Relaxed structures: Sc3In2N5

Biaxial strain was applied to Sc3In2N5 in the (0001) plane. Positive strain is tensile. Indices refer to the conventional cell of the ordered crystal (R-3m). On the cubic axes of the simpler crystal in which Sc and In aren't told apart, (0001) is of the type {111}. The atoms and the rest of the lattice relaxed, so that the only stress is the imposed one.

Sc3In2N5 (R-3m), relaxed in PBE:
{"group": "R-3m", "cell": {"a": 3.264, "c": 39.334}, "sites": [["In", "6c", 0, 0, 0.0997], ["N", "3a", 0, 0, 0], ["N", "6c", 0, 0, 0.1983], ["N", "6c", 0, 0, 0.3978], ["Sc", "3b", 0, 0, 0.5], ["Sc", "6c", 0, 0, 0.3004]]}

Sc3In2N5 (R-3m), -1.5% biaxial strain in the (0001) plane, relaxed in PBE:
{"group": "R-3m", "cell": {"a": 3.215, "c": 39.632}, "sites": [["In", "6c", 0, 0, 0.0997], ["N", "3a", 0, 0, 0], ["N", "6c", 0, 0, 0.1983], ["N", "6c", 0, 0, 0.3978], ["Sc", "3b", 0, 0, 0.5], ["Sc", "6c", 0, 0, 0.3004]]}

Sc3In2N5 (R-3m), -0.75% biaxial strain in the (0001) plane, relaxed in PBE:
{"group": "R-3m", "cell": {"a": 3.239, "c": 39.482}, "sites": [["In", "6c", 0, 0, 0.0997], ["N", "3a", 0, 0, 0], ["N", "6c", 0, 0, 0.1983], ["N", "6c", 0, 0, 0.3978], ["Sc", "3b", 0, 0, 0.5], ["Sc", "6c", 0, 0, 0.3004]]}

Sc3In2N5 (R-3m), +0.75% biaxial strain in the (0001) plane, relaxed in PBE:
{"group": "R-3m", "cell": {"a": 3.288, "c": 39.187}, "sites": [["In", "6c", 0, 0, 0.0997], ["N", "3a", 0, 0, 0], ["N", "6c", 0, 0, 0.1983], ["N", "6c", 0, 0, 0.3978], ["Sc", "3b", 0, 0, 0.5], ["Sc", "6c", 0, 0, 0.3003]]}

Sc3In2N5 (R-3m), +1.5% biaxial strain in the (0001) plane, relaxed in PBE:
{"group": "R-3m", "cell": {"a": 3.313, "c": 39.042}, "sites": [["In", "6c", 0, 0, 0.0997], ["N", "3a", 0, 0, 0], ["N", "6c", 0, 0, 0.1983], ["N", "6c", 0, 0, 0.3978], ["Sc", "3b", 0, 0, 0.5], ["Sc", "6c", 0, 0, 0.3003]]}

Sc3In2N5 (R-3m), +1.5% biaxial strain in the (0001) plane, other dimensions held, relaxed in PBE:
{"group": "R-3m", "cell": {"a": 3.313, "c": 39.334}, "sites": [["In", "6c", 0, 0, 0.0997], ["N", "3a", 0, 0, 0], ["N", "6c", 0, 0, 0.1983], ["N", "6c", 0, 0, 0.3978], ["Sc", "3b", 0, 0, 0.5], ["Sc", "6c", 0, 0, 0.3003]]}
